Relaxed structures: PdTl2Br2Cl4

Films of PdTl2Br2Cl4 with (100) faces were cut to different thicknesses. Each has the bulk's composition, and bare surfaces. Indices refer to the conventional cell of the ordered crystal (I4/mmm). On the cubic axes of the simpler crystal in which Cl and Br aren't told apart, (100) is of the type {110}. The in-plane lattice was held at the bulk's, and all atoms relaxed.

The (100) surface of PdTl2Br2Cl4 (I4/mmm), 6.9 Å film, relaxed in r2SCAN (VASP):
18
Lattice="7.056 0 0 0 9.964 0 0 0 19.7274" pbc="T T F"
Cl 1.851 4.982 6.517
Cl 5.205 4.982 6.517
Br 3.528 2.498 8.1
Pd 3.528 4.982 8.113
Br 3.528 7.466 8.1
Tl 0 2.809 8.269
Tl 0 7.155 8.269
Cl 1.881 4.982 9.787
Cl 5.175 4.982 9.787
Cl 1.647 0 9.94
Cl 5.409 0 9.94
Tl 3.528 2.173 11.458
Tl 3.528 7.791 11.458
Pd 0 0 11.615
Br 0 2.484 11.627
Br 0 7.48 11.627
Cl 1.677 0 13.21
Cl 5.379 0 13.21

The (100) surface of PdTl2Br2Cl4 (I4/mmm), 6.9 Å film, relaxed in PBEsol (VASP):
18
Lattice="6.9264 0 0 0 9.8179 0 0 0 19.7274" pbc="T T F"
Cl 1.798 4.909 6.569
Cl 5.129 4.909 6.569
Br 3.463 2.448 8.133
Br 3.463 7.37 8.133
Pd 3.463 4.909 8.151
Tl 0 2.781 8.305
Tl 0 7.037 8.305
Cl 1.834 4.909 9.812
Cl 5.092 4.909 9.812
Cl 1.629 0 9.915
Cl 5.297 0 9.915
Tl 3.463 2.128 11.423
Tl 3.463 7.69 11.423
Pd 0 0 11.577
Br 0 2.461 11.595
Br 0 7.357 11.595
Cl 1.666 0 13.159
Cl 5.261 0 13.159

The (100) surface of PdTl2Br2Cl4 (I4/mmm), 10.4 Å film, relaxed in r2SCAN (VASP):
27
Lattice="7.056 0 0 0 9.964 0 0 0 23.1906" pbc="T T F"
Cl 1.849 4.982 6.469
Cl 5.207 4.982 6.469
Br 3.528 2.497 8.072
Pd 3.528 4.982 8.064
Br 3.528 7.467 8.072
Tl 0 2.803 8.184
Tl 0 7.161 8.184
Cl 1.874 4.982 9.731
Cl 5.182 4.982 9.731
Cl 1.646 0 9.947
Cl 5.41 0 9.947
Pd 0 0 11.595
Tl 3.528 2.384 11.595
Br 0 2.478 11.595
Br 0 7.486 11.595
Tl 3.528 7.58 11.595
Cl 1.646 0 13.244
Cl 5.41 0 13.244
Cl 1.874 4.982 13.46
Cl 5.182 4.982 13.46
Tl 0 2.803 15.006
Tl 0 7.161 15.006
Br 3.528 2.497 15.119
Pd 3.528 4.982 15.127
Br 3.528 7.467 15.119
Cl 1.849 4.982 16.722
Cl 5.207 4.982 16.722

The (100) surface of PdTl2Br2Cl4 (I4/mmm), 10.4 Å film, relaxed in PBEsol (VASP):
27
Lattice="6.9264 0 0 0 9.8179 0 0 0 23.1906" pbc="T T F"
Cl 1.796 4.909 6.544
Cl 5.13 4.909 6.544
Br 3.463 2.446 8.136
Pd 3.463 4.909 8.126
Br 3.463 7.371 8.136
Tl 0 2.777 8.244
Tl 0 7.041 8.244
Cl 1.828 4.909 9.778
Cl 5.099 4.909 9.778
Cl 1.632 0 9.96
Cl 5.294 0 9.96
Pd 0 0 11.595
Tl 3.463 2.317 11.595
Br 0 2.456 11.595
Br 0 7.362 11.595
Tl 3.463 7.501 11.595
Cl 1.632 0 13.23
Cl 5.294 0 13.23
Cl 1.828 4.909 13.413
Cl 5.099 4.909 13.413
Tl 0 2.777 14.946
Tl 0 7.041 14.946
Br 3.463 2.446 15.054
Pd 3.463 4.909 15.065
Br 3.463 7.371 15.054
Cl 1.796 4.909 16.647
Cl 5.13 4.909 16.647

The (100) surface of PdTl2Br2Cl4 (I4/mmm), 13.9 Å film, relaxed in r2SCAN (VASP):
36
Lattice="7.056 0 0 0 9.964 0 0 0 26.6537" pbc="T T F"
Cl 1.849 4.982 6.437
Cl 5.207 4.982 6.437
Br 3.528 2.498 8.037
Pd 3.528 4.982 8.03
Br 3.528 7.466 8.037
Tl 0 2.791 8.172
Tl 0 7.173 8.172
Cl 1.877 4.982 9.702
Cl 5.179 4.982 9.702
Cl 1.646 0 9.901
Cl 5.41 0 9.901
Pd 0 0 11.548
Tl 3.528 2.422 11.517
Tl 3.528 7.542 11.517
Br 0 2.478 11.562
Br 0 7.486 11.562
Cl 1.648 0 13.194
Cl 5.408 0 13.194
Cl 1.88 4.982 13.46
Cl 5.176 4.982 13.46
Br 3.528 2.504 15.092
Tl 0 2.56 15.136
Pd 3.528 4.982 15.105
Tl 0 7.404 15.136
Br 3.528 7.46 15.092
Cl 1.882 4.982 16.752
Cl 5.174 4.982 16.752
Cl 1.651 0 16.952
Cl 5.405 0 16.952
Tl 3.528 2.191 18.482
Tl 3.528 7.773 18.482
Pd 0 0 18.624
Br 0 2.484 18.617
Br 0 7.48 18.617
Cl 1.679 0 20.216
Cl 5.377 0 20.216

The (100) surface of PdTl2Br2Cl4 (I4/mmm), 13.9 Å film, relaxed in PBEsol (VASP):
36
Lattice="6.9264 0 0 0 9.8179 0 0 0 26.6537" pbc="T T F"
Cl 1.796 4.909 6.55
Cl 5.131 4.909 6.55
Br 3.463 2.447 8.137
Pd 3.463 4.909 8.129
Br 3.463 7.37 8.137
Tl 0 2.766 8.267
Tl 0 7.052 8.267
Cl 1.83 4.909 9.786
Cl 5.096 4.909 9.786
Cl 1.632 0 9.941
Cl 5.295 0 9.941
Tl 3.463 2.359 11.546
Tl 3.463 7.459 11.546
Pd 0 0 11.575
Br 0 2.456 11.593
Br 0 7.362 11.593
Cl 1.635 0 13.206
Cl 5.292 0 13.206
Cl 1.828 4.909 13.448
Cl 5.098 4.909 13.448
Br 3.463 2.453 15.06
Tl 0 2.55 15.108
Pd 3.463 4.909 15.079
Tl 0 7.268 15.108
Br 3.463 7.365 15.06
Cl 1.832 4.909 16.713
Cl 5.095 4.909 16.713
Cl 1.633 0 16.868
Cl 5.293 0 16.868
Tl 3.463 2.143 18.387
Tl 3.463 7.675 18.387
Pd 0 0 18.525
Br 0 2.462 18.517
Br 0 7.356 18.517
Cl 1.667 0 20.104
Cl 5.259 0 20.104
